Crystal record: Pd3Fe2PtO8 (P-1)

The starting structure is that of Pd3Bi2PtO8 (P-1), with Bi replaced by Fe.

VASP relaxed the atoms and the lattice in PBE+U, with PBE PAW potentials (O, Fe_pv, Pd, Pt), a 520 eV cutoff, Gaussian smearing of 0.05 eV, U = 5.3 eV on Fe d and 5×5×4 k-points along the computed cell's own vectors. r2SCAN was run once at that geometry, with no U, from the same starting spins. The spins are collinear and spin–orbit coupling is left out, so no moment has an orbital part. An atom's moment is the part within a sphere round it, so the atoms' moments needn't add up to the cell's. In a test, such moments on V to Ni lay typically 0.2 to 0.4 μB from measured ordered moments. In a test, a search of spin orders like the one below ended with antiparallel spins for three in four known antiferromagnets, and with parallel ones for seven in eight ferromagnets.

Computing times, on virtual CPUs of a shared Intel Xeon server
Method | k-points | Work | Runs | Total CPU time
PBE+U (VASP) | 5×5×4 | 1 cell of 14 atoms, relaxed | 15 | 8.6 h
r2SCAN (VASP) | 5×5×4 | 1 cell of 14 atoms, fixed geometry | 1 | 39 min
A total includes any relaxation, mostly from another method's geometry, and further runs for band edges, spin states, other properties or references, whose cells and meshes can differ.

The atoms moved far, or the cell changed much in shape, as it relaxed. So its bonds may not be those of the starting structure. In a metal, r2SCAN tends to overstate moments. The PBE+U formation energy is against the pure elements, each relaxed by the same method but with no U on Fe. It includes the fitted corrections of Wang et al. (2021) that the Materials Project uses: −0.687 eV for each O and −2.256 eV for each Fe. In a test on known compounds, such values lay typically 0.05 eV per atom from measured enthalpies, and over 0.18 in one case of ten. It doesn't show whether the crystal is stable against other compounds.

Property | Method and value
Net spin moment of the 14-atom cell | PBE+U gives 9.60 μB, r2SCAN gives 9.60 μB
Formation energy | PBE+U gives −0.997 eV/atom
Volume | PBE+U gives 11.59 Å³ per atom

In PBE+U the state given has parallel spins, and no gap or one of under 0.1 eV. Its spins started with sizes of 5 μB on Fe. The crystal was first relaxed from a start with parallel spins, and two other patterns of signs were then tried at that geometry. The first state is the one given. The nearest other had antiparallel spins that cancel, and lay 4 meV per atom of Fe above it. So small a difference leaves the true order open. The relaxation kept the symmetry of the atoms and their starting spins. Any distortions of under 0.02 Å were then averaged out.

The crystal is triclinic, P-1 (No. 2), with a = 5.533 Å, b = 6.002 Å, c = 6.088 Å, α = 66.0°, β = 64.0°, γ = 69.3°. These and the sites are of the conventional cell, and the computed one has 14 atoms.

Element | Site | Position | Spin moment in PBE+U (μB) | Spin moment in r2SCAN (μB)
O | 2i | 0.3212, 0.2129, 0.2333 | 0.04 | 0.05
O | 2i | 0.8433, 0.1411, 0.2907 | 0.12 | 0.16
O | 2i | 0.4516, 0.2776, 0.6520 | 0.13 | 0.17
O | 2i | 0.1099, 0.6505, 0.2482 | 0.15 | 0.20
Fe | 2i | 0.1563, 0.6066, 0.5801 | 4.20 | 4.00
Pd | 1e | 1/2, 1/2, 0 | 0.05 | 0.07
Pd | 1d | 1/2, 0, 0 | −0.06 | −0.04
Pd | 1a | 0, 0, 0 | 0.06 | 0.07
Pt | 1f | 1/2, 0, 1/2 | 0.04 | 0.04